Relaxed structures: Ta4WCr

In Ta4WCr, every Ta atom was replaced by V, Zr, Nb or Hf. Each began in the structure of Ta4WCr, and the atoms and the lattice relaxed within its symmetry.

V4WCr (P4/mmm), relaxed in HSE06:
{"group": "P4/mmm", "cell": {"a": 2.967, "c": 8.966}, "sites": [["Cr", "1d", 0.5, 0.5, 0.5], ["V", "2g", 0, 0, 0.3454], ["V", "2h", 0.5, 0.5, 0.1727], ["W", "1a", 0, 0, 0]]}

Zr4WCr (P4/mmm), spin-polarized, relaxed in PBEsol:
{"group": "P4/mmm", "cell": {"a": 3.294, "c": 10.455}, "sites": [["Cr", "1d", 0.5, 0.5, 0.5], ["W", "1a", 0, 0, 0], ["Zr", "2g", 0, 0, 0.3537], ["Zr", "2h", 0.5, 0.5, 0.1547]]}

Zr4WCr (P4/mmm), spin-polarized, relaxed in HSE06:
{"group": "P4/mmm", "cell": {"a": 3.408, "c": 10.625}, "sites": [["Cr", "1d", 0.5, 0.5, 0.5], ["W", "1a", 0, 0, 0], ["Zr", "2g", 0, 0, 0.3415], ["Zr", "2h", 0.5, 0.5, 0.148]]}

Nb4WCr (P4/mmm), relaxed in PBEsol:
{"group": "P4/mmm", "cell": {"a": 3.168, "c": 9.65}, "sites": [["Cr", "1d", 0.5, 0.5, 0.5], ["Nb", "2g", 0, 0, 0.3454], ["Nb", "2h", 0.5, 0.5, 0.1658], ["W", "1a", 0, 0, 0]]}

Nb4WCr (P4/mmm), relaxed in HSE06:
{"group": "P4/mmm", "cell": {"a": 3.166, "c": 9.828}, "sites": [["Cr", "1d", 0.5, 0.5, 0.5], ["Nb", "2g", 0, 0, 0.3488], ["Nb", "2h", 0.5, 0.5, 0.1629], ["W", "1a", 0, 0, 0]]}

Hf4WCr (P4/mmm), spin-polarized, relaxed in PBEsol:
{"group": "P4/mmm", "cell": {"a": 3.283, "c": 10.329}, "sites": [["Cr", "1d", 0.5, 0.5, 0.5], ["Hf", "2g", 0, 0, 0.3556], ["Hf", "2h", 0.5, 0.5, 0.1541], ["W", "1a", 0, 0, 0]]}

Hf4WCr (P4/mmm), spin-polarized, relaxed in HSE06:
{"group": "P4/mmm", "cell": {"a": 3.427, "c": 10.406}, "sites": [["Cr", "1d", 0.5, 0.5, 0.5], ["Hf", "2g", 0, 0, 0.3466], ["Hf", "2h", 0.5, 0.5, 0.1471], ["W", "1a", 0, 0, 0]]}

Zr4WCr (P4/mmm), held on the lattice of Ta4WCr, spin-polarized, relaxed in r2SCAN:
{"group": "P4/mmm", "cell": {"a": 3.189, "c": 9.775}, "sites": [["Cr", "1d", 0.5, 0.5, 0.5], ["W", "1a", 0, 0, 0], ["Zr", "2g", 0, 0, 0.3492], ["Zr", "2h", 0.5, 0.5, 0.1608]]}

Zr4WCr (P4/mmm), held on the lattice of Ta4WCr, spin-polarized, relaxed in PBEsol:
{"group": "P4/mmm", "cell": {"a": 3.17, "c": 9.698}, "sites": [["Cr", "1d", 0.5, 0.5, 0.5], ["W", "1a", 0, 0, 0], ["Zr", "2g", 0, 0, 0.3507], ["Zr", "2h", 0.5, 0.5, 0.1622]]}

Zr4WCr (P4/mmm), held on the lattice of Ta4WCr, spin-polarized, relaxed in HSE06 (doubtful):
{"group": "P4/mmm", "cell": {"a": 3.185, "c": 9.8}, "sites": [["Cr", "1d", 0.5, 0.5, 0.5], ["W", "1a", 0, 0, 0], ["Zr", "2g", 0, 0, 0.3484], ["Zr", "2h", 0.5, 0.5, 0.1592]]}
